Relaxed structures: TiTaO4

One point defect at a time was put into TiTaO4: O vacancy (next to 1 Ta and 2 Ti); Ti vacancy; Ta-on-Ti antisite. The perfect cell has 36 atoms. Its lattice was held, and the atoms relaxed.

TiTaO4 (P21/c), spin-polarized, relaxed in r2SCAN:
{"group": "P2_1/c", "cell": {"a": 5.606, "b": 4.716, "c": 5.637, "beta": 114.03}, "sites": [["O", "4e", 0.1608, 0.6991, 0.8638], ["O", "4e", 0.3577, 0.2074, 0.1638], ["Ta", "2d", 0.5, 0, 0.5], ["Ti", "2a", 0, 0, 0]]}

TiTaO4 (P21/c), spin-polarized, relaxed in PBEsol:
{"group": "P2_1/c", "cell": {"a": 5.588, "b": 4.725, "c": 5.602, "beta": 115.53}, "sites": [["O", "4e", 0.1531, 0.6996, 0.8513], ["O", "4e", 0.3515, 0.2013, 0.1524], ["Ta", "2d", 0.5, 0, 0.5], ["Ti", "2a", 0, 0, 0]]}

A neutral O vacancy (next to 1 Ta and 2 Ti) in TiTaO4 (P21/c), 36-atom cell, spin-polarized, relaxed in r2SCAN:
35
Lattice="5.6062 4.7155 0.0571 2.3474 -4.7155 -5.1245 -3.2588 4.7155 -5.1815" pbc="T T T"
O 0.76 0.901 -9.503
O 1.798 3.268 -8.494
O 4.731 3.729 -8.42
Ta 0.708 -0.111 -7.745
Ti 3.503 2.332 -7.664
Ti -2.049 2.391 -7.572
Ta 0.473 4.541 -7.556
O 2.303 0.887 -6.955
O -0.406 1.345 -6.972
O 2.229 5.602 -7.036
O 5.163 1.399 -6.793
O 0.756 -0.973 -5.963
O 3.614 -1.431 -5.905
O 3.624 3.359 -5.815
O 0.913 3.782 -5.818
Ta -0.533 2.452 -5.322
Ti 2.491 5.042 -5.241
Ta 5.095 -2.3 -5.063
Ti 2.296 0.06 -5.137
Ti 7.87 0.143 -5.022
Ta 5.043 2.327 -5.008
O 1.204 1.427 -4.391
O 1.165 6.173 -4.433
O 3.914 0.916 -4.266
O 6.715 1.422 -4.326
O 4.079 5.698 -4.248
O 2.304 -0.987 -3.471
O -0.393 3.286 -3.406
O 5.178 3.293 -3.297
O 2.435 3.84 -3.29
Ti 1.173 2.34 -2.685
Ta 3.958 4.71 -2.515
O 0.008 0.909 -1.827
O 2.738 1.373 -1.74
O 4.046 3.717 -0.774

A neutral O vacancy (next to 1 Ta and 2 Ti) in TiTaO4 (P21/c), 36-atom cell, spin-polarized, relaxed in PBEsol (doubtful):
35
Lattice="5.5877 4.7247 -0.0128 2.4029 -4.7247 -5.0604 -3.1848 4.7247 -5.0475" pbc="T T T"
O 0.832 0.957 -9.36
O 4.746 3.755 -8.36
O 1.918 3.268 -8.318
Ta 0.776 -0.099 -7.632
Ti 3.584 2.352 -7.565
Ta 0.574 4.542 -7.454
Ti -1.917 2.383 -7.426
O 2.376 0.918 -6.88
O 2.313 5.625 -6.939
O -0.325 1.344 -6.814
O 5.205 1.402 -6.771
O 3.666 -1.399 -5.874
O 0.809 -0.984 -5.828
O 3.656 3.351 -5.797
O 0.973 3.82 -5.668
Ta -0.449 2.489 -5.169
Ti 2.531 5.03 -5.178
Ta 5.15 -2.314 -5.056
Ti 2.391 0.049 -5.12
Ti 2.344 -4.605 -5.029
Ta 5.13 2.343 -4.985
O 1.231 1.393 -4.357
O 6.76 1.392 -4.329
O 1.22 6.192 -4.321
O 3.957 0.91 -4.239
O 4.122 5.729 -4.21
O 2.323 -1.024 -3.468
O 5.199 3.303 -3.27
O 2.464 3.799 -3.29
O -0.345 3.287 -3.213
Ti 1.222 2.329 -2.696
Ta 3.973 4.714 -2.53
O 0.054 0.901 -1.763
O 2.774 1.38 -1.741
O 4.055 3.753 -0.768

A neutral Ti vacancy in TiTaO4 (P21/c), 36-atom cell, spin-polarized, relaxed in r2SCAN:
{"group": "P-1", "cell": {"a": 7.326, "b": 7.349, "c": 7.727, "alpha": 86.64, "beta": 86.28, "gamma": 79.98}, "sites": [["O", "2i", 0.0602, 0.7714, 0.8849], ["O", "2i", 0.0823, 0.8762, 0.2438], ["O", "2i", 0.0894, 0.2763, 0.4313], ["O", "2i", 0.1244, 0.4176, 0.7416], ["O", "2i", 0.2198, 0.9118, 0.5644], ["O", "2i", 0.2546, 0.0601, 0.8932], ["O", "2i", 0.2715, 0.4427, 0.112], ["O", "2i", 0.2879, 0.5897, 0.4336], ["O", "2i", 0.3858, 0.0786, 0.2279], ["O", "2i", 0.4129, 0.6138, 0.7697], ["O", "2i", 0.4152, 0.2115, 0.5643], ["O", "2i", 0.4465, 0.7549, 0.0986], ["Ta", "1d", 0.5, 0, 0], ["Ta", "1e", 0.5, 0.5, 0], ["Ta", "2i", 0.1544, 0.6629, 0.6841], ["Ta", "2i", 0.1593, 0.1682, 0.6715], ["Ti", "1a", 0, 0, 0], ["Ti", "2i", 0.3302, 0.3377, 0.3249], ["Ti", "2i", 0.3393, 0.8243, 0.3485]]}

A neutral Ti vacancy in TiTaO4 (P21/c), 36-atom cell, spin-polarized, relaxed in PBEsol:
{"group": "P-1", "cell": {"a": 7.317, "b": 7.328, "c": 7.612, "alpha": 85.44, "beta": 85.27, "gamma": 80.52}, "sites": [["O", "2i", 0.0591, 0.7702, 0.891], ["O", "2i", 0.0844, 0.8801, 0.2384], ["O", "2i", 0.0889, 0.277, 0.4302], ["O", "2i", 0.123, 0.4137, 0.7472], ["O", "2i", 0.2179, 0.9113, 0.5653], ["O", "2i", 0.2521, 0.0564, 0.8985], ["O", "2i", 0.2695, 0.4413, 0.1136], ["O", "2i", 0.2851, 0.5877, 0.4348], ["O", "2i", 0.3868, 0.0775, 0.2315], ["O", "2i", 0.4135, 0.6155, 0.7671], ["O", "2i", 0.4154, 0.2119, 0.5649], ["O", "2i", 0.4481, 0.7528, 0.1003], ["Ta", "1d", 0.5, 0, 0], ["Ta", "1e", 0.5, 0.5, 0], ["Ta", "2i", 0.1522, 0.6606, 0.6872], ["Ta", "2i", 0.1621, 0.1663, 0.6708], ["Ti", "1a", 0, 0, 0], ["Ti", "2i", 0.332, 0.3401, 0.3302], ["Ti", "2i", 0.3354, 0.8278, 0.3455]]}

A neutral Ta-on-Ti antisite in TiTaO4 (P21/c), 36-atom cell, spin-polarized, relaxed in r2SCAN:
36
Lattice="5.6062 4.7155 0.0571 2.3474 -4.7155 -5.1245 -3.2588 4.7155 -5.1815" pbc="T T T"
O 0.711 0.952 -9.464
O 1.899 3.336 -8.541
O 4.759 3.83 -8.451
Ta 0.767 0.014 -7.689
Ti 3.538 2.407 -7.705
O 2.314 0.976 -6.999
O 2.305 5.655 -6.977
O -0.505 1.414 -6.934
O 5.149 1.395 -6.864
O 0.709 -0.96 -5.963
O -2.038 3.225 -5.966
O 0.711 3.744 -5.978
O 3.562 -1.443 -5.834
O 3.544 3.33 -5.828
Ti 2.38 -0.014 -5.18
Ta 5.074 2.367 -5.176
Ta -0.38 2.348 -5.073
Ti 2.315 4.73 -5.069
O 1.151 1.385 -4.421
O 1.133 6.158 -4.415
O 3.983 0.972 -4.271
O 6.733 1.49 -4.283
O 3.986 5.676 -4.286
O -0.454 3.32 -3.385
O 2.39 -0.94 -3.272
O 5.2 3.302 -3.315
O 2.381 3.74 -3.25
Ta 1.174 -2.358 -2.562
Ta 3.927 4.701 -2.56
Ta 3.977 0 -2.534
Ti 1.157 2.309 -2.544
O -0.064 0.885 -1.798
O 2.796 1.38 -1.708
O 3.984 3.763 -0.785
Ti 0 0 0
Ta 2.803 2.358 0.029

A neutral Ta-on-Ti antisite in TiTaO4 (P21/c), 36-atom cell, spin-polarized, relaxed in PBEsol (doubtful):
36
Lattice="5.5877 4.7247 -0.0128 2.4029 -4.7247 -5.0604 -3.1848 4.7247 -5.0475" pbc="T T T"
O 0.807 0.95 -9.332
O 1.996 3.33 -8.374
O 4.8 3.799 -8.362
Ta 0.814 -0.014 -7.561
Ti 3.616 2.384 -7.58
O 2.387 0.977 -6.878
O 5.229 1.408 -6.856
O -0.402 1.406 -6.811
O 2.395 5.682 -6.839
O 0.774 3.751 -5.85
O 3.625 -1.416 -5.799
O 0.81 -0.947 -5.786
O -1.979 3.294 -5.814
O 3.565 3.351 -5.808
Ta 5.126 2.379 -5.15
Ti 2.447 0.013 -5.133
Ta -0.32 2.345 -4.971
Ti 2.359 4.712 -4.988
O 4.032 0.974 -4.271
O 1.24 1.373 -4.313
O 6.785 1.431 -4.306
O 3.996 5.672 -4.335
O 1.181 6.14 -4.322
O 2.411 -0.958 -3.282
O -0.423 3.317 -3.265
O 5.208 3.318 -3.31
O 2.419 3.748 -3.242
Ta 3.991 4.739 -2.56
Ta 1.201 -2.362 -2.53
Ta 3.995 0 -2.537
Ti 1.19 2.34 -2.541
O 0.006 0.925 -1.759
O 2.81 1.395 -1.747
O 3.998 3.775 -0.788
Ti 0 0 0
Ta 2.794 2.362 -0.006
